Relaxed structures: InGa3Se2S2

Biaxial strain was applied to InGa3Se2S2 in the (10-10) plane. Positive strain is tensile. The atoms and the rest of the lattice relaxed, so that the only stress is the imposed one.

InGa3Se2S2 (P3m1), +1.2% biaxial strain in the (10-10) plane, relaxed in PBE+D3(BJ) (VASP):
{"group": "Cm", "cell": {"a": 6.462, "b": 3.793, "c": 16.08, "beta": 90.0}, "sites": [["Ga", "2a", 0.0013, 0, 0.3367], ["Ga", "2a", 0.3326, 0, 0.6729], ["Ga", "2a", 0.3326, 0, 0.8252], ["In", "2a", 0.0001, 0, 0.1729], ["S", "2a", 0.3357, 0, 0.4], ["S", "2a", 0.3359, 0, 0.0947], ["Se", "2a", 0.4975, 0.5, 0.5989], ["Se", "2a", 0.4975, 0.5, 0.8988]]}

InGa3Se2S2 (P3m1), +2.4% biaxial strain in the (10-10) plane, relaxed in PBE+D3(BJ) (VASP):
{"group": "Cm", "cell": {"a": 6.434, "b": 3.838, "c": 16.271, "beta": 90.05}, "sites": [["Ga", "2a", 0.004, 0, 0.3357], ["Ga", "2a", 0.3305, 0, 0.6738], ["Ga", "2a", 0.3309, 0, 0.8245], ["In", "2a", 0.0013, 0, 0.1734], ["S", "2a", 0.3391, 0, 0.0965], ["S", "2a", 0.3397, 0, 0.398], ["Se", "2a", 0.4935, 0.5, 0.6009], ["Se", "2a", 0.4943, 0.5, 0.8971]]}

InGa3Se2S2 (P3m1), +3.6% biaxial strain in the (10-10) plane, relaxed in PBE+D3(BJ) (VASP):
{"group": "Cm", "cell": {"a": 6.408, "b": 3.883, "c": 16.461, "beta": 90.08}, "sites": [["Ga", "2a", 0.0056, 0, 0.3345], ["Ga", "2a", 0.3292, 0, 0.6748], ["Ga", "2a", 0.3298, 0, 0.824], ["In", "2a", 0.002, 0, 0.1739], ["S", "2a", 0.342, 0, 0.0984], ["S", "2a", 0.3425, 0, 0.3959], ["Se", "2a", 0.4906, 0.5, 0.6031], ["Se", "2a", 0.4916, 0.5, 0.8955]]}

InGa3Se2S2 (P3m1), +3.6% biaxial strain in the (10-10) plane, other dimensions held, relaxed in PBE+D3(BJ) (VASP):
{"group": "Cm", "cell": {"a": 6.491, "b": 3.883, "c": 16.461, "beta": 90.0}, "sites": [["Ga", "2a", 0.0044, 0, 0.3344], ["Ga", "2a", 0.3301, 0, 0.6748], ["Ga", "2a", 0.3302, 0, 0.8241], ["In", "2a", 0.0019, 0, 0.1737], ["S", "2a", 0.3399, 0, 0.3952], ["S", "2a", 0.3402, 0, 0.099], ["Se", "2a", 0.4933, 0.5, 0.6037], ["Se", "2a", 0.4933, 0.5, 0.895]]}
